Relaxed structures: Hf3CdHg2Ga6

Hydrostatic pressure was applied to Hf3CdHg2Ga6. The atoms and the lattice relaxed at each pressure.

Hf3CdHg2Ga6 (C2/m), at 3 GPa, relaxed in r2SCAN (VASP):
{"group": "C2/m", "cell": {"a": 9.932, "b": 5.951, "c": 7.143, "beta": 93.23}, "sites": [["Cd", "2c", 0, 0, 0.5], ["Ga", "4f", 0.25, 0.25, 0.5], ["Ga", "8j", 0.0828, 0.2489, 0.8311], ["Hf", "2d", 0, 0.5, 0.5], ["Hf", "4i", 0.1665, 0, 0.1663], ["Hg", "4i", 0.167, 0.5, 0.1645]]}

Hf3CdHg2Ga6 (C2/m), at 3 GPa, relaxed in PBEsol (VASP):
{"group": "C2/m", "cell": {"a": 9.869, "b": 5.919, "c": 7.103, "beta": 93.28}, "sites": [["Cd", "2c", 0, 0, 0.5], ["Ga", "4f", 0.25, 0.25, 0.5], ["Ga", "8j", 0.0829, 0.2486, 0.8314], ["Hf", "2d", 0, 0.5, 0.5], ["Hf", "4i", 0.1667, 0, 0.1666], ["Hg", "4i", 0.1667, 0.5, 0.1646]]}

Hf3CdHg2Ga6 (C2/m), at 6 GPa, relaxed in r2SCAN (VASP):
{"group": "C2/m", "cell": {"a": 9.853, "b": 5.906, "c": 7.091, "beta": 93.22}, "sites": [["Cd", "2c", 0, 0, 0.5], ["Ga", "4f", 0.25, 0.25, 0.5], ["Ga", "8j", 0.0829, 0.2487, 0.8311], ["Hf", "2d", 0, 0.5, 0.5], ["Hf", "4i", 0.1665, 0, 0.1665], ["Hg", "4i", 0.1668, 0.5, 0.1644]]}

Hf3CdHg2Ga6 (C2/m), at 6 GPa, relaxed in PBEsol (VASP):
{"group": "C2/m", "cell": {"a": 9.794, "b": 5.873, "c": 7.049, "beta": 93.3}, "sites": [["Cd", "2c", 0, 0, 0.5], ["Ga", "4f", 0.25, 0.25, 0.5], ["Ga", "8j", 0.083, 0.2487, 0.8313], ["Hf", "2d", 0, 0.5, 0.5], ["Hf", "4i", 0.1665, 0, 0.1667], ["Hg", "4i", 0.1667, 0.5, 0.1645]]}

Hf3CdHg2Ga6 (C2/m), at 9 GPa, relaxed in r2SCAN (VASP):
{"group": "C2/m", "cell": {"a": 9.781, "b": 5.865, "c": 7.043, "beta": 93.23}, "sites": [["Cd", "2c", 0, 0, 0.5], ["Ga", "4f", 0.25, 0.25, 0.5], ["Ga", "8j", 0.0831, 0.2484, 0.8311], ["Hf", "2d", 0, 0.5, 0.5], ["Hf", "4i", 0.1664, 0, 0.1667], ["Hg", "4i", 0.1665, 0.5, 0.1642]]}

Hf3CdHg2Ga6 (C2/m), at 9 GPa, relaxed in PBEsol (VASP):
{"group": "C2/m", "cell": {"a": 9.724, "b": 5.833, "c": 7.002, "beta": 93.31}, "sites": [["Cd", "2c", 0, 0, 0.5], ["Ga", "4f", 0.25, 0.25, 0.5], ["Ga", "8j", 0.0831, 0.2486, 0.8313], ["Hf", "2d", 0, 0.5, 0.5], ["Hf", "4i", 0.1665, 0, 0.1669], ["Hg", "4i", 0.1666, 0.5, 0.1645]]}

Hf3CdHg2Ga6 (C2/m), at 12 GPa, relaxed in r2SCAN (VASP):
{"group": "C2/m", "cell": {"a": 9.719, "b": 5.827, "c": 7.0, "beta": 93.25}, "sites": [["Cd", "2c", 0, 0, 0.5], ["Ga", "4f", 0.25, 0.25, 0.5], ["Ga", "8j", 0.0831, 0.2483, 0.8313], ["Hf", "2d", 0, 0.5, 0.5], ["Hf", "4i", 0.1665, 0, 0.167], ["Hg", "4i", 0.1664, 0.5, 0.1643]]}

Hf3CdHg2Ga6 (C2/m), at 12 GPa, relaxed in PBEsol (VASP):
{"group": "C2/m", "cell": {"a": 9.661, "b": 5.797, "c": 6.959, "beta": 93.33}, "sites": [["Cd", "2c", 0, 0, 0.5], ["Ga", "4f", 0.25, 0.25, 0.5], ["Ga", "8j", 0.0831, 0.2486, 0.8313], ["Hf", "2d", 0, 0.5, 0.5], ["Hf", "4i", 0.1664, 0, 0.167], ["Hg", "4i", 0.1665, 0.5, 0.1645]]}
